Relaxed structures: CaCo2Si2

A uniaxial stress strained CaCo2Si2 along [110]. Positive strain is tensile. The atoms and the rest of the lattice relaxed, so that the only stress is the imposed one.

CaCo2Si2 (I4/mmm), relaxed in r2SCAN+rVV10 (our DFT code):
{"group": "I4/mmm", "cell": {"a": 3.857, "c": 9.841}, "sites": [["Ca", "2a", 0, 0, 0], ["Co", "4d", 0, 0.5, 0.25], ["Si", "4e", 0, 0, 0.3668]]}

CaCo2Si2 (I4/mmm), +1% uniaxial strain along [110], relaxed in r2SCAN (our DFT code):
{"group": "Fmmm", "cell": {"a": 5.461, "b": 5.522, "c": 9.847}, "sites": [["Ca", "4a", 0, 0, 0], ["Co", "8f", 0.25, 0.25, 0.25], ["Si", "8i", 0, 0, 0.3662]]}

CaCo2Si2 (I4/mmm), +1% uniaxial strain along [110], relaxed in PBEsol (our DFT code):
{"group": "Fmmm", "cell": {"a": 5.432, "b": 5.492, "c": 9.779}, "sites": [["Ca", "4a", 0, 0, 0], ["Co", "8f", 0.25, 0.25, 0.25], ["Si", "8i", 0, 0, 0.3679]]}

CaCo2Si2 (I4/mmm), +1% uniaxial strain along [110], relaxed in BEEF-vdW (VASP):
{"group": "Fmmm", "cell": {"a": 5.518, "b": 5.579, "c": 9.842}, "sites": [["Ca", "4a", 0, 0, 0], ["Co", "8f", 0.25, 0.25, 0.25], ["Si", "8i", 0, 0, 0.3688]]}

CaCo2Si2 (I4/mmm), +1% uniaxial strain along [110], relaxed in HSE06 (our DFT code):
{"group": "Fmmm", "cell": {"a": 5.47, "b": 5.53, "c": 9.738}, "sites": [["Ca", "4a", 0, 0, 0], ["Co", "8f", 0.25, 0.25, 0.25], ["Si", "8i", 0, 0, 0.3632]]}

CaCo2Si2 (I4/mmm), +2% uniaxial strain along [110], relaxed in r2SCAN (our DFT code):
{"group": "Fmmm", "cell": {"a": 5.456, "b": 5.576, "c": 9.815}, "sites": [["Ca", "4a", 0, 0, 0], ["Co", "8f", 0.25, 0.25, 0.25], ["Si", "8i", 0, 0, 0.366]]}

CaCo2Si2 (I4/mmm), +2% uniaxial strain along [110], relaxed in PBEsol (our DFT code):
{"group": "Fmmm", "cell": {"a": 5.426, "b": 5.546, "c": 9.747}, "sites": [["Ca", "4a", 0, 0, 0], ["Co", "8f", 0.25, 0.25, 0.25], ["Si", "8i", 0, 0, 0.3677]]}

CaCo2Si2 (I4/mmm), +2% uniaxial strain along [110], relaxed in BEEF-vdW (VASP):
{"group": "Fmmm", "cell": {"a": 5.513, "b": 5.634, "c": 9.809}, "sites": [["Ca", "4a", 0, 0, 0], ["Co", "8f", 0.25, 0.25, 0.25], ["Si", "8i", 0, 0, 0.3685]]}

CaCo2Si2 (I4/mmm), +2% uniaxial strain along [110], relaxed in HSE06 (our DFT code):
{"group": "Fmmm", "cell": {"a": 5.465, "b": 5.585, "c": 9.707}, "sites": [["Ca", "4a", 0, 0, 0], ["Co", "8f", 0.25, 0.25, 0.25], ["Si", "8i", 0, 0, 0.363]]}

CaCo2Si2 (I4/mmm), +3% uniaxial strain along [110], relaxed in r2SCAN (our DFT code):
{"group": "Fmmm", "cell": {"a": 5.45, "b": 5.631, "c": 9.785}, "sites": [["Ca", "4a", 0, 0, 0], ["Co", "8f", 0.25, 0.25, 0.25], ["Si", "8i", 0, 0, 0.3658]]}

CaCo2Si2 (I4/mmm), +3% uniaxial strain along [110], relaxed in PBEsol (our DFT code):
{"group": "Fmmm", "cell": {"a": 5.42, "b": 5.601, "c": 9.714}, "sites": [["Ca", "4a", 0, 0, 0], ["Co", "8f", 0.25, 0.25, 0.25], ["Si", "8i", 0, 0, 0.3674]]}

CaCo2Si2 (I4/mmm), +3% uniaxial strain along [110], relaxed in BEEF-vdW (VASP):
{"group": "Fmmm", "cell": {"a": 5.508, "b": 5.689, "c": 9.774}, "sites": [["Ca", "4a", 0, 0, 0], ["Co", "8f", 0.25, 0.25, 0.25], ["Si", "8i", 0, 0, 0.3682]]}

CaCo2Si2 (I4/mmm), +3% uniaxial strain along [110], relaxed in r2SCAN+rVV10 (our DFT code):
{"group": "Fmmm", "cell": {"a": 5.438, "b": 5.618, "c": 9.747}, "sites": [["Ca", "4a", 0, 0, 0], ["Co", "8f", 0.25, 0.25, 0.25], ["Si", "8i", 0, 0, 0.3664]]}

CaCo2Si2 (I4/mmm), +3% uniaxial strain along [110], relaxed in HSE06 (our DFT code):
{"group": "Fmmm", "cell": {"a": 5.461, "b": 5.639, "c": 9.677}, "sites": [["Ca", "4a", 0, 0, 0], ["Co", "8f", 0.25, 0.25, 0.25], ["Si", "8i", 0, 0, 0.3629]]}

CaCo2Si2 (I4/mmm), +3% uniaxial strain along [110], relaxed in LDA (CP2K):
{"group": "Fmmm", "cell": {"a": 5.377, "b": 5.557, "c": 9.631}, "sites": [["Ca", "4a", 0, 0, 0], ["Co", "8f", 0.25, 0.25, 0.25], ["Si", "8i", 0, 0, 0.3674]]}

CaCo2Si2 (I4/mmm), +3% uniaxial strain along [110], other dimensions held, relaxed in r2SCAN (our DFT code):
{"group": "Fmmm", "cell": {"a": 5.467, "b": 5.631, "c": 9.882}, "sites": [["Ca", "4a", 0, 0, 0], ["Co", "8f", 0.25, 0.25, 0.25], ["Si", "8i", 0, 0, 0.365]]}

CaCo2Si2 (I4/mmm), +3% uniaxial strain along [110], other dimensions held, relaxed in PBEsol (our DFT code):
{"group": "Fmmm", "cell": {"a": 5.438, "b": 5.601, "c": 9.812}, "sites": [["Ca", "4a", 0, 0, 0], ["Co", "8f", 0.25, 0.25, 0.25], ["Si", "8i", 0, 0, 0.3667]]}

CaCo2Si2 (I4/mmm), +3% uniaxial strain along [110], other dimensions held, relaxed in BEEF-vdW (VASP):
{"group": "Fmmm", "cell": {"a": 5.523, "b": 5.689, "c": 9.875}, "sites": [["Ca", "4a", 0, 0, 0], ["Co", "8f", 0.25, 0.25, 0.25], ["Si", "8i", 0, 0, 0.3676]]}

CaCo2Si2 (I4/mmm), +3% uniaxial strain along [110], other dimensions held, relaxed in HSE06 (our DFT code):
{"group": "Fmmm", "cell": {"a": 5.475, "b": 5.639, "c": 9.771}, "sites": [["Ca", "4a", 0, 0, 0], ["Co", "8f", 0.25, 0.25, 0.25], ["Si", "8i", 0, 0, 0.362]]}
